Computed properties of Hf4Se (Pm-3m)

This crystal was modelled from Hf4O (Pm-3m) by replacing O by Se.

Structure relaxed by r2SCAN in the program VASP. Also run on that structure: the hybrid HSE06 (VASP). Relaxed separately: PBEsol (VASP) and the machine-learned potential MACE-MPA-0.

Computing times, on virtual CPUs of a shared Intel Xeon server
Method | k-points | One run
r2SCAN (VASP) | 9×9×9 | not given
r2SCAN (GPAW) | 9×9×9 | 5.1 min on 4 CPUs
PBEsol (VASP) | 9×9×9 | not given
r2SCAN+rVV10 (VASP) | 9×9×9 | not given
SCAN+rVV10 (VASP) | 9×9×9 | not given
HSE06 (VASP) | 8×8×8 | not given
N12-SX (VASP) | 8×8×8 | not given
MACE-MPA-0 | n/a | under 1 s on 1 CPU
One run is the wall time to compute the 5-atom cell from scratch, at fixed geometry with those k-points, plus any analysis of its bands, orbitals and charges, which differs between methods. HSE06 (VASP) takes its exact exchange from every second k-point along each axis. N12-SX (VASP) takes its exact exchange from every second k-point along each axis.

A machine-learned potential finds that this structure, once disturbed, distorts and gains at least 280 meV per atom. HSE06 tends to make a metal's bands too wide and its moments too large, so a GGA is often nearer to measurement. The density of states is a broadened average over interpolated bands, and can be 20% or more from the value at the Fermi level itself.

The crystal is cubic (Pm-3m). Its primitive cell in POSCAR format:
Hf4Se
1.0
4.8964 0 0
0 4.8964 0
0 0 4.8964
Se Hf
1 4
Direct
0.5 0.5 0.5
0 0 0
0 0.5 0.5
0.5 0 0.5
0.5 0.5 0

At 0 K, MACE-MPA-0 finds it unstable, with imaginary vibration at the zone centre (down to 53i cm⁻¹).

Property | r2SCAN | HSE06 | PBEsol | MACE-MPA-0
Formation energy (eV/atom) | −0.004 | n/a | 0.036 | 0.033
Volume per atom (Å³) | 23.48 | n/a | 23.09 | 23.42
Bulk modulus (GPa) | 123 | n/a | 124 | 123
Density of states at E_F (states/eV per atom) | 0.59 | 0.46 | 0.71 | n/a
Shear modulus (GPa) | 61 | n/a | 59 | 40
Debye temperature from elasticity (K) | 271 | n/a | 266 | 222

It has no band gap in r2SCAN, and the states at the Fermi level are mainly Hf d. It has none in HSE06 or N12-SX either.